Relaxed structures from a DFT study of GaAs (F-43m) with C on 1.56% of the Ga sites (3.4×10²⁰ cm⁻³); periodic array of neutral dopants, at the undoped r2SCAN lattice

They can include metastable forms, forms that only their symmetry keeps from distorting, and reference structures, such as a clean host or a free molecule. Many lattices were held, and may come from another functional.

A doped cell (64 As, 1 C and 63 Ga atoms), relaxed in r2SCAN on the undoped crystal's lattice:
128
Lattice="0 11.336 11.336 11.336 0 11.336 11.336 11.336 0" pbc="T T T"
C 0 0 0
Ga 5.668 5.668 0.005
As 1.246 1.246 1.246
As 10.09 10.09 1.246
As 4.221 4.221 1.409
As 7.115 7.115 1.409
Ga 5.659 2.833 2.833
Ga 2.833 5.659 2.833
Ga 8.503 5.677 2.833
Ga 5.677 8.503 2.833
As 4.221 1.409 4.221
As 1.409 4.221 4.221
As 9.927 7.115 4.221
As 7.115 9.927 4.221
As 7.086 4.25 4.25
As 4.25 7.086 4.25
As 12.753 9.919 4.254
As 9.919 12.753 4.254
Ga 5.668 0.005 5.668
Ga 2.833 2.833 5.659
Ga 8.503 2.833 5.677
Ga 0.005 5.668 5.668
Ga 5.668 5.668 5.668
Ga 11.331 5.668 5.668
Ga 2.833 8.503 5.677
Ga 8.503 8.503 5.659
Ga 14.171 8.501 5.669
Ga 5.668 11.331 5.668
Ga 11.336 11.336 5.671
Ga 8.501 14.171 5.669
As 7.115 1.409 7.115
As 9.927 4.221 7.115
As 4.25 4.25 7.086
As 1.409 7.115 7.115
As 7.086 7.086 7.086
As 12.751 7.085 7.085
As 4.221 9.927 7.115
As 9.917 9.917 7.084
As 15.587 9.921 7.085
As 7.085 12.751 7.085
As 12.754 12.754 7.084
As 9.921 15.587 7.085
Ga 5.677 2.833 8.503
Ga 2.833 5.677 8.503
Ga 8.503 5.659 8.503
Ga 14.171 5.669 8.501
Ga 5.659 8.503 8.503
Ga 11.335 8.503 8.503
Ga 17.003 8.501 8.501
Ga 8.503 11.335 8.503
Ga 14.169 11.337 8.503
Ga 5.669 14.171 8.501
Ga 11.337 14.169 8.503
Ga 8.501 17.003 8.501
As 7.115 4.221 9.927
As 12.753 4.254 9.919
As 4.221 7.115 9.927
As 9.917 7.084 9.917
As 15.587 7.085 9.921
As 7.084 9.917 9.917
As 12.753 9.919 9.919
As 18.418 9.919 9.919
As 4.254 12.753 9.919
As 9.919 12.753 9.919
As 15.588 12.754 9.917
As 7.085 15.587 9.921
As 12.754 15.588 9.917
As 9.919 18.418 9.919
As 10.09 1.246 10.09
As 1.246 10.09 10.09
Ga 5.668 5.668 11.331
Ga 11.336 5.671 11.336
Ga 8.503 8.503 11.335
Ga 14.169 8.503 11.337
Ga 5.671 11.336 11.336
Ga 11.336 11.336 11.336
Ga 17.001 11.336 11.336
Ga 8.503 14.169 11.337
Ga 14.169 14.169 11.335
Ga 11.336 17.001 11.336
Ga 19.893 14.115 11.35
Ga 14.115 19.893 11.35
As 9.919 4.254 12.753
As 7.085 7.085 12.751
As 12.754 7.084 12.754
As 4.254 9.919 12.753
As 9.919 9.919 12.753
As 15.588 9.917 12.754
As 7.084 12.754 12.754
As 12.753 12.753 12.753
As 18.418 12.753 12.753
As 9.917 15.588 12.754
As 15.587 15.587 12.751
As 12.753 18.418 12.753
Ga 19.893 11.35 14.115
Ga 22.658 14.115 14.115
Ga 11.35 19.893 14.115
Ga 14.115 22.658 14.115
Ga 8.501 5.669 14.171
Ga 5.669 8.501 14.171
Ga 11.337 8.503 14.169
Ga 8.503 11.337 14.169
Ga 14.169 11.335 14.169
Ga 11.335 14.169 14.169
Ga 17.003 14.171 14.171
Ga 14.171 17.003 14.171
As 9.921 7.085 15.587
As 7.085 9.921 15.587
As 12.754 9.917 15.588
As 9.917 12.754 15.588
As 15.587 12.751 15.587
As 12.751 15.587 15.587
As 18.421 15.587 15.587
As 15.587 18.421 15.587
Ga 8.501 8.501 17.003
Ga 11.336 11.336 17.001
Ga 14.171 14.171 17.003
Ga 17.004 17.004 17.004
As 9.919 9.919 18.418
As 12.753 12.753 18.418
As 15.587 15.587 18.421
As 18.421 18.421 18.421
Ga 14.115 11.35 19.893
Ga 11.35 14.115 19.893
Ga 22.658 19.893 19.893
Ga 19.893 22.658 19.893
Ga 14.115 14.115 22.658
Ga 19.893 19.893 22.658
